Crystal record: Co3AlF12 (Im-3m)

The starting structure is that of Cu3SbF12 (Im-3m), with Cu replaced by Co, and Sb replaced by Al.

Method
VASP relaxed the atoms and the lattice in PBE+U, with PBE PAW potentials (F, Al, Co), a 520 eV cutoff, Gaussian smearing of 0.05 eV, U = 3.32 eV on Co d and 4×4×4 k-points along the computed cell's own vectors. r2SCAN was run once at that geometry, with no U, from the same starting spins. The spins are collinear and spin–orbit coupling is left out, so no moment has an orbital part. An atom's moment is the part within a sphere round it, so the atoms' moments needn't add up to the cell's. In a test, such moments on V to Ni lay typically 0.2 to 0.4 μB from measured ordered moments. In a test, a search of spin orders like the one below ended with antiparallel spins for three in four known antiferromagnets, and with parallel ones for seven in eight ferromagnets.

Computing times, on virtual CPUs of a shared Intel Xeon server
Method | k-points | Work | Runs | Total CPU time
PBE+U (VASP) | 4×4×4 | 1 cell of 16 atoms, relaxed | 14 | 1.9 h
r2SCAN (VASP) | 4×4×4 | 1 cell of 16 atoms, fixed geometry | 1 | 20 min
A total includes any relaxation, mostly from another method's geometry, and further runs for band edges, spin states, other properties or references, whose cells and meshes can differ.

A machine-learned potential finds that the relaxed structure, once disturbed, distorts and gains about 17 meV per atom or more. The PBE+U formation energy is against the pure elements, each relaxed by the same method but with no U on Co. It includes the fitted corrections of Wang et al. (2021) that the Materials Project uses: −0.462 eV for each F and −1.638 eV for each Co. In a test on known compounds, such values lay typically 0.05 eV per atom from measured enthalpies, and over 0.18 in one case of ten. It doesn't show whether the crystal is stable against other compounds.

Structure
The crystal is cubic, Im-3m (No. 229), with a = 7.583 Å. These and the sites are of the conventional cell, and the computed one has 16 atoms.

Element | Site | Position | Spin moment in PBE+U (μB) | Spin moment in r2SCAN (μB)
F | 12d | 0, 1/4, 1/2 | 0.19 | 0.21
F | 12e | 0, 0, 0.2437 | 0.11 | 0.11
Al | 2a | 0, 0, 0 | 0.02 | 0.02
Co | 6b | 0, 0, 1/2 | 3.35 | 3.30

Results
Property | Method and value
Net spin moment of the 16-atom cell | PBE+U gives 12.00 μB, r2SCAN gives 12.00 μB
Formation energy | PBE+U gives −2.556 eV/atom
Volume | PBE+U gives 13.63 Å³ per atom

In PBE+U the state given has parallel spins, and a gap at the computed k-points. Its spins started with sizes of 4 μB on Co. The crystal was first relaxed from a start with parallel spins, and one other pattern of signs was then tried at that geometry. The first state is the one given. The other had antiparallel spins that don't cancel, with a net moment of 4.01 μB for this cell, and lay 34 meV per atom of Co above it. An order that wasn't tried may lie lower. The same was done from low starting moments on Co, which ended 165 meV per atom higher, with no moment on Co. The relaxation kept the symmetry of the atoms and their starting spins. Any distortions of under 0.02 Å were then averaged out.